Relaxed structures: Au5AgGa

In Au5AgGa, one Ga atom in 4 was replaced by Li or Al. All runs used one cell of 28 atoms, in which the atoms and the lattice relaxed.

Au5AgGa (P4/mmm), relaxed in r2SCAN:
{"group": "P4/mmm", "cell": {"a": 4.206, "c": 7.126}, "sites": [["Ag", "1a", 0, 0, 0], ["Au", "1c", 0.5, 0.5, 0], ["Au", "4i", 0, 0.5, 0.2835], ["Ga", "1d", 0.5, 0.5, 0.5]]}

Li substituting for Ga in Au5AgGa (P4/mmm), 1 in 4, relaxed in r2SCAN:
{"group": "I4/mmm", "cell": {"a": 8.269, "c": 14.586}, "sites": [["Ag", "8f", 0.25, 0.25, 0.25], ["Au", "4d", 0, 0.5, 0.25], ["Au", "4e", 0, 0, 0.2545], ["Au", "16n", 0, 0.2473, 0.3941], ["Au", "16n", 0, 0.2498, 0.1097], ["Ga", "2a", 0, 0, 0], ["Ga", "4c", 0, 0.5, 0], ["Li", "2b", 0, 0, 0.5]]}

Li substituting for Ga in Au5AgGa (P4/mmm), 1 in 4, relaxed in PBEsol:
{"group": "I4/mmm", "cell": {"a": 8.168, "c": 14.52}, "sites": [["Ag", "8f", 0.25, 0.25, 0.25], ["Au", "4d", 0, 0.5, 0.25], ["Au", "4e", 0, 0, 0.2532], ["Au", "16n", 0, 0.247, 0.3933], ["Au", "16n", 0, 0.2501, 0.1101], ["Ga", "2a", 0, 0, 0], ["Ga", "4c", 0, 0.5, 0], ["Li", "2b", 0, 0, 0.5]]}

Al substituting for Ga in Au5AgGa (P4/mmm), 1 in 4, relaxed in r2SCAN:
{"group": "I4/mmm", "cell": {"a": 8.405, "c": 14.248}, "sites": [["Ag", "8f", 0.25, 0.25, 0.25], ["Al", "2b", 0, 0, 0.5], ["Au", "4d", 0, 0.5, 0.25], ["Au", "4e", 0, 0, 0.2512], ["Au", "16n", 0, 0.2488, 0.3932], ["Au", "16n", 0, 0.2499, 0.1088], ["Ga", "2a", 0, 0, 0], ["Ga", "4c", 0, 0.5, 0]]}

Al substituting for Ga in Au5AgGa (P4/mmm), 1 in 4, relaxed in PBEsol:
{"group": "I4/mmm", "cell": {"a": 8.261, "c": 14.343}, "sites": [["Ag", "8f", 0.25, 0.25, 0.25], ["Al", "2b", 0, 0, 0.5], ["Au", "4d", 0, 0.5, 0.25], ["Au", "4e", 0, 0, 0.2512], ["Au", "16n", 0, 0.2491, 0.3923], ["Au", "16n", 0, 0.2498, 0.1096], ["Ga", "2a", 0, 0, 0], ["Ga", "4c", 0, 0.5, 0]]}
